Relaxed structures: Zr2WVO8

Biaxial strain was applied to Zr2WVO8 in the (001) plane. Positive strain is tensile. Indices refer to the conventional cell of the ordered crystal (Cmmm). The atoms and the rest of the lattice relaxed, so that the only stress is the imposed one.

Zr2WVO8 (Cmmm), -0.5% biaxial strain in the (001) plane, spin-polarized, relaxed in r2SCAN:
{"group": "Cmmm", "cell": {"a": 6.687, "b": 6.763, "c": 6.35}, "sites": [["O", "4g", 0.2069, 0.5, 0], ["O", "4h", 0.1975, 0.5, 0.5], ["O", "8n", 0, 0.1887, 0.2267], ["V", "2d", 0, 0, 0.5], ["W", "2a", 0, 0, 0], ["Zr", "4l", 0, 0.5, 0.2561]]}

Zr2WVO8 (Cmmm), -0.5% biaxial strain in the (001) plane, spin-polarized, relaxed in PBEsol:
{"group": "Cmmm", "cell": {"a": 6.648, "b": 6.738, "c": 6.302}, "sites": [["O", "4g", 0.2055, 0.5, 0], ["O", "4h", 0.2015, 0.5, 0.5], ["O", "8n", 0, 0.1874, 0.235], ["V", "2d", 0, 0, 0.5], ["W", "2a", 0, 0, 0], ["Zr", "4l", 0, 0.5, 0.256]]}

Zr2WVO8 (Cmmm), -1% biaxial strain in the (001) plane, spin-polarized, relaxed in r2SCAN:
{"group": "Cmmm", "cell": {"a": 6.653, "b": 6.729, "c": 6.373}, "sites": [["O", "4g", 0.2064, 0.5, 0], ["O", "4h", 0.1978, 0.5, 0.5], ["O", "8n", 0, 0.1885, 0.227], ["V", "2d", 0, 0, 0.5], ["W", "2a", 0, 0, 0], ["Zr", "4l", 0, 0.5, 0.2564]]}

Zr2WVO8 (Cmmm), -1% biaxial strain in the (001) plane, spin-polarized, relaxed in PBEsol:
{"group": "Cmmm", "cell": {"a": 6.615, "b": 6.704, "c": 6.334}, "sites": [["O", "4g", 0.2049, 0.5, 0], ["O", "4h", 0.2018, 0.5, 0.5], ["O", "8n", 0, 0.1867, 0.2363], ["V", "2d", 0, 0, 0.5], ["W", "2a", 0, 0, 0], ["Zr", "4l", 0, 0.5, 0.2563]]}

Zr2WVO8 (Cmmm), -1.5% biaxial strain in the (001) plane, spin-polarized, relaxed in r2SCAN:
{"group": "Cmmm", "cell": {"a": 6.619, "b": 6.695, "c": 6.398}, "sites": [["O", "4g", 0.2059, 0.5, 0], ["O", "4h", 0.198, 0.5, 0.5], ["O", "8n", 0, 0.1883, 0.2275], ["V", "2d", 0, 0, 0.5], ["W", "2a", 0, 0, 0], ["Zr", "4l", 0, 0.5, 0.2567]]}

Zr2WVO8 (Cmmm), -1.5% biaxial strain in the (001) plane, spin-polarized, relaxed in PBEsol:
{"group": "Cmmm", "cell": {"a": 6.582, "b": 6.67, "c": 6.363}, "sites": [["O", "4g", 0.2044, 0.5, 0], ["O", "4h", 0.202, 0.5, 0.5], ["O", "8n", 0, 0.1862, 0.2373], ["V", "2d", 0, 0, 0.5], ["W", "2a", 0, 0, 0], ["Zr", "4l", 0, 0.5, 0.2566]]}

Zr2WVO8 (Cmmm), -1.5% biaxial strain in the (001) plane, other dimensions held, spin-polarized, relaxed in r2SCAN:
{"group": "Cmmm", "cell": {"a": 6.619, "b": 6.695, "c": 6.327}, "sites": [["O", "4g", 0.2059, 0.5, 0], ["O", "4h", 0.1991, 0.5, 0.5], ["O", "8n", 0, 0.1885, 0.2289], ["V", "2d", 0, 0, 0.5], ["W", "2a", 0, 0, 0], ["Zr", "4l", 0, 0.5, 0.2563]]}

Zr2WVO8 (Cmmm), -1.5% biaxial strain in the (001) plane, other dimensions held, spin-polarized, relaxed in PBEsol:
{"group": "Cmmm", "cell": {"a": 6.582, "b": 6.67, "c": 6.268}, "sites": [["O", "4g", 0.2049, 0.5, 0], ["O", "4h", 0.2031, 0.5, 0.5], ["O", "8n", 0, 0.1871, 0.2382], ["V", "2d", 0, 0, 0.5], ["W", "2a", 0, 0, 0], ["Zr", "4l", 0, 0.5, 0.2562]]}
